Ca2LaAg2Ge2 (R-3m)

The starting structure is a calculated one from the Alexandria database (agm004546134).

Structure relaxed by r2SCAN in our DFT code. Also run on that structure: vdW-DF3-opt2 (Quantum ESPRESSO). Relaxed separately: PBEsol (our DFT code) and the machine-learned potential PET-OMat-S.

Computing times, on virtual CPUs of a shared AMD EPYC server
Method | k-points | One run
r2SCAN (our DFT code) | 9×9×9 | 99 s on 1 CPU
r2SCAN (VASP) | 9×9×9 | not given
PBEsol (our DFT code) | 9×9×9 | 52 s on 1 CPU
vdW-DF3-opt2 (Quantum ESPRESSO) | 9×9×9 | not given
r2SCAN+SOC (our DFT code) | 9×9×9 | 1.7 min on 2 CPUs
HSE06 (our DFT code) | 9×9×9 | 39 s on 16 CPUs
PET-OMat-S | n/a | under 1 s on 1 CPU
One run is the wall time to compute the 7-atom cell from scratch, at fixed geometry with those k-points, plus any analysis of its bands, orbitals and charges, which differs between methods.

vdW-DF3-opt2 is a nonlocal van der Waals functional of the third generation, whose exchange and kernel were fitted together to molecular dimers. The density of states is a broadened average over interpolated bands, and can be 20% or more from the value at the Fermi level itself.

Property | r2SCAN | PBEsol | PET-OMat-S | vdW-DF3-opt2
Formation energy (eV/atom) | −0.545 | −0.519 | −0.495 | n/a
Volume per atom (Å³) | 24.46 | 23.71 | 24.94 | n/a
Bulk modulus (GPa) | n/a | 48 | 42 | n/a
Density of states at E_F (states/eV per atom) | 0.30 | 0.38 | n/a | 0.39
Shear modulus (GPa) | n/a | 35 | 30 | n/a
Debye temperature from elasticity (K) | n/a | 281 | 263 | n/a
Highest phonon at Γ (cm⁻¹) | n/a | 206 | 199 | n/a

It has no band gap in r2SCAN. It has none in HSE06 either.

At 0 K, PBEsol finds no imaginary vibration at the zone centre.

The crystal is trigonal (R-3m). Its primitive cell in POSCAR format:
Ca2LaAg2Ge2
1.0
2.3043 3.9912 0
-2.3043 3.9912 0
0 -2.6608 9.308
Ca Ge Ag La
2 2 2 1
Direct
0.1289 0.1289 0.3866
0.8711 0.8711 0.6134
0.2575 0.2575 0.7726
0.7425 0.7425 0.2274
0.4074 0.4074 0.2223
0.5926 0.5926 0.7777
0 0 0